Trigonal Y2GaAlO6 from first principles

Y2GaAlO6 was built from In3AlO6 (R3; itself made from In2O3 by substitution) by replacing 33.3% of the In by Ga in an ordered pattern, then replacing In by Y.

How was it computed?
PBEsol: plane-wave DFT, gave the structure
SevenNet-0+D3(BJ): machine-learned potential, relaxed for itself
r2SCAN+rVV10: meta-GGA DFT, at the PBEsol geometry

Computing times, on virtual CPUs of a shared Intel Xeon (Granite Rapids) server
Method | k-points | One run
PBEsol | 6×6×6 | 60 s on 1 CPU
r2SCAN+rVV10 | 6×6×6 | 34 s on 1 CPU
SevenNet-0+D3(BJ) | n/a | under 1 s on 1 CPU
One run is the wall time to compute the 10-atom cell from scratch, at fixed geometry with those k-points, plus any analysis of its bands, orbitals and charges, which differs between methods.

Where are the atoms?
data_Y2GaAlO6
_symmetry_space_group_name_H-M 'R3'
_symmetry_Int_Tables_number 146
_cell_length_a 5.333
_cell_length_b 5.333
_cell_length_c 12.894
_cell_angle_alpha 90
_cell_angle_beta 90
_cell_angle_gamma 120
loop_
_atom_site_label
_atom_site_fract_x
_atom_site_fract_y
_atom_site_fract_z
O1 0.3337 0.2527 0.073
O2 0.0728 0.3181 0.2374
Al1 0 0 0.1487
Ga1 0 0 0.6479
Y1 0 0 0.8864
Y2 0 0 0.3858

What does the calculation predict?
Property | Method and value
Band gap (eV) | PBEsol gives 4.96, r2SCAN+rVV10 gives 5.76
Formation energy (eV/atom) | PBEsol gives −3.072, SevenNet-0+D3(BJ) gives −3.107
Volume per atom (Å³) | PBEsol gives 10.59, SevenNet-0+D3(BJ) gives 10.77
Bulk modulus (GPa) | SevenNet-0+D3(BJ) gives 148
Harmonic-mean electron mass (m_e) | PBEsol gives 0.585, r2SCAN+rVV10 gives 0.821

In PBEsol the gap is direct; the valence edge is mainly O p.

What is known of its stability?
At 0 K, SevenNet-0+D3(BJ) finds no imaginary vibration in a supercell of 80 atoms.